Relaxed structures: Ga2Al4N5P

One point defect at a time was put into Ga2Al4N5P: Al vacancy (site 3 of 4); P-on-Al antisite (site 4 of 4); N interstitial. The perfect cell has 36 atoms. Its lattice was held, and the atoms relaxed.

A neutral Al vacancy (site 3 of 4) in Ga2Al4N5P (P3m1), 36-atom cell, relaxed in r2SCAN (VASP):
{"group": "P31m", "cell": {"a": 5.598, "c": 15.978}, "sites": [["Al", "2b", "1/3", "2/3", 0.8321], ["Al", "3c", 0, 0.6614, 0.6805], ["Al", "3c", 0, 0.6635, 0.9782], ["Al", "3c", 0, 0.6783, 0.3649], ["Ga", "1a", 0, 0, 0.1053], ["Ga", "1a", 0, 0, 0.5264], ["Ga", "2b", "1/3", "2/3", 0.1354], ["Ga", "2b", "1/3", "2/3", 0.5214], ["N", "1a", 0, 0, 0.6468], ["N", "1a", 0, 0, 0.9722], ["N", "2b", "1/3", "2/3", 0.6392], ["N", "2b", "1/3", "2/3", 0.9504], ["N", "3c", 0, 0.5953, 0.7919], ["N", "3c", 0, 0.6541, 0.1015], ["N", "3c", 0, 0.6703, 0.4796], ["P", "1a", 0, 0, 0.2786], ["P", "2b", "1/3", "2/3", 0.2873]]}

A neutral Al vacancy (site 3 of 4) in Ga2Al4N5P (P3m1), 36-atom cell, relaxed in PBEsol (VASP):
{"group": "P31m", "cell": {"a": 5.592, "c": 16.009}, "sites": [["Al", "2b", "1/3", "2/3", 0.8318], ["Al", "3c", 0, 0.6628, 0.6812], ["Al", "3c", 0, 0.6635, 0.9769], ["Al", "3c", 0, 0.6788, 0.3656], ["Ga", "1a", 0, 0, 0.1039], ["Ga", "1a", 0, 0, 0.5269], ["Ga", "2b", "1/3", "2/3", 0.1337], ["Ga", "2b", "1/3", "2/3", 0.5223], ["N", "1a", 0, 0, 0.6464], ["N", "1a", 0, 0, 0.9722], ["N", "2b", "1/3", "2/3", 0.6397], ["N", "2b", "1/3", "2/3", 0.9505], ["N", "3c", 0, 0.603, 0.7931], ["N", "3c", 0, 0.6545, 0.1014], ["N", "3c", 0, 0.6701, 0.4806], ["P", "1a", 0, 0, 0.2769], ["P", "2b", "1/3", "2/3", 0.286]]}

A neutral P-on-Al antisite (site 4 of 4) in Ga2Al4N5P (P3m1), 36-atom cell, relaxed in r2SCAN (VASP):
36
Lattice="0 5.5976 0 -4.8476 -2.7988 0 0 0 15.9776" pbc="T T T"
N -3.025 -1.737 1.572
N -4.725 0.997 1.635
N -1.507 1.021 1.635
Ga -4.74 -2.727 2.195
Ga -3.105 0.118 2.309
Ga -1.459 2.863 2.309
P -4.813 -2.77 4.539
P -3.204 0.022 4.626
P -1.591 2.825 4.626
Al -3.23 -1.855 5.774
Al -1.565 0.942 5.769
Al -4.822 0.986 5.769
N -3.242 -1.863 7.647
N -1.609 0.938 7.648
N 0 3.749 7.648
Ga -3.235 0.004 8.285
Ga -0.005 0.006 8.314
Ga -1.622 2.808 8.285
N -3.263 -0.019 10.239
N -1.656 2.795 10.239
N -0.038 -0.013 10.269
Al -3.272 -1.88 10.829
Al -1.666 0.934 10.81
Al -0.032 3.701 10.81
N -3.3 -1.896 12.725
N -1.707 0.949 12.681
N -0.04 3.658 12.681
Al -0.122 -0.061 13.261
Al -3.272 -0.041 13.276
Al -1.679 2.798 13.276
N -0.538 -0.302 14.987
N -3.279 -0.041 15.228
N -1.683 2.792 15.228
Al -1.669 0.899 15.72
Al -0.064 3.717 15.72
P -3.15 -1.81 15.781

A neutral P-on-Al antisite (site 4 of 4) in Ga2Al4N5P (P3m1), 36-atom cell, relaxed in PBEsol (VASP):
36
Lattice="0 5.5921 0 -4.8429 -2.7961 0 0 0 16.0089" pbc="T T T"
N -3.042 -1.747 1.552
N -4.733 0.987 1.637
N -1.52 1.013 1.637
Ga -4.744 -2.73 2.176
Ga -3.116 0.102 2.294
Ga -1.478 2.857 2.294
P -4.811 -2.768 4.526
P -3.205 0.02 4.62
P -1.593 2.82 4.62
Al -3.231 -1.856 5.808
Al -1.563 0.936 5.803
Al -4.822 0.988 5.803
N -3.239 -1.861 7.684
N -1.608 0.938 7.686
N 0 3.744 7.686
Ga -3.231 0.004 8.313
Ga -0.005 0.007 8.34
Ga -1.62 2.806 8.313
N -3.254 -0.016 10.264
N -0.032 -0.01 10.294
N -1.649 2.796 10.264
Al -1.658 0.936 10.831
Al -0.026 3.702 10.831
Al -3.263 -1.875 10.851
N -1.694 0.952 12.71
N -0.031 3.662 12.71
N -3.29 -1.891 12.755
Al -0.109 -0.054 13.283
Al -3.259 -0.034 13.298
Al -1.667 2.8 13.298
N -0.519 -0.291 15.023
N -3.274 -0.042 15.252
N -1.681 2.792 15.252
Al -1.671 0.904 15.748
Al -0.06 3.707 15.748
P -3.159 -1.815 15.774

A neutral N interstitial in Ga2Al4N5P (P3m1), 36-atom cell, relaxed in r2SCAN (VASP):
37
Lattice="0 5.5976 0 -4.8476 -2.7988 0 0 0 15.9776" pbc="T T T"
N -3.143 -1.774 1.508
N -4.651 1.047 1.504
N -1.492 0.963 1.508
Ga -1.406 2.92 1.993
Ga -4.725 -2.718 2.194
Ga -3.101 0.065 2.194
P -2.241 2.438 3.963
P -3.325 -0.118 4.62
P -0.149 -0.022 4.62
N -1.734 2.731 5.581
Al -0.158 3.64 5.776
Al -1.736 0.918 5.907
Al -3.305 3.635 5.907
N -0.038 3.71 7.685
N -3.312 -1.883 7.777
N -1.671 0.872 7.777
Ga -1.658 2.775 8.317
Ga -3.3 -0.022 8.356
Ga -0.053 5.55 8.356
N -3.24 0.003 10.304
N -1.611 2.802 10.272
N -0.001 5.588 10.304
Al -1.611 0.942 10.804
Al -3.222 3.731 10.804
Al 0 3.731 10.822
N -4.812 0.954 12.692
N -1.574 0.965 12.679
N -3.183 3.752 12.679
Al -4.801 -2.769 13.199
Al -3.183 0.025 13.199
Al -1.57 2.826 13.232
N -4.765 -2.748 15.066
N -3.147 0.046 15.066
N -1.53 2.848 15.114
Al -3.166 -1.805 15.613
Al -4.73 1.001 15.598
Al -1.53 0.96 15.613

A neutral N interstitial in Ga2Al4N5P (P3m1), 36-atom cell, relaxed in PBEsol (VASP):
37
Lattice="0 5.5921 0 -4.8429 -2.7961 0 0 0 16.0089" pbc="T T T"
N -3.126 -1.768 1.517
N -4.641 1.048 1.512
N -1.48 0.973 1.517
Ga -1.394 2.923 2.021
Ga -4.709 -2.708 2.183
Ga -3.085 0.072 2.183
P -2.285 2.409 3.973
P -3.314 -0.128 4.599
P -0.154 -0.01 4.599
N -1.747 2.719 5.584
Al -0.16 3.635 5.77
Al -1.737 0.903 5.938
Al -3.315 3.636 5.938
N -0.041 3.705 7.695
N -3.31 -1.882 7.813
N -1.671 0.87 7.813
Ga -1.654 2.773 8.336
Ga -3.303 -0.02 8.377
Ga -0.055 5.538 8.377
N -3.241 0.004 10.322
N -1.608 2.8 10.29
N -0.003 5.58 10.322
Al -1.611 0.94 10.82
Al -3.22 3.727 10.82
Al -0.002 3.727 10.846
N -4.805 0.954 12.721
N -1.571 0.965 12.703
N -3.179 3.749 12.703
Al -4.795 -2.765 13.224
Al -3.178 0.026 13.224
Al -1.568 2.823 13.254
N -4.756 -2.743 15.099
N -3.139 0.048 15.099
N -1.525 2.848 15.143
Al -3.155 -1.803 15.644
Al -4.725 1 15.628
Al -1.524 0.966 15.644
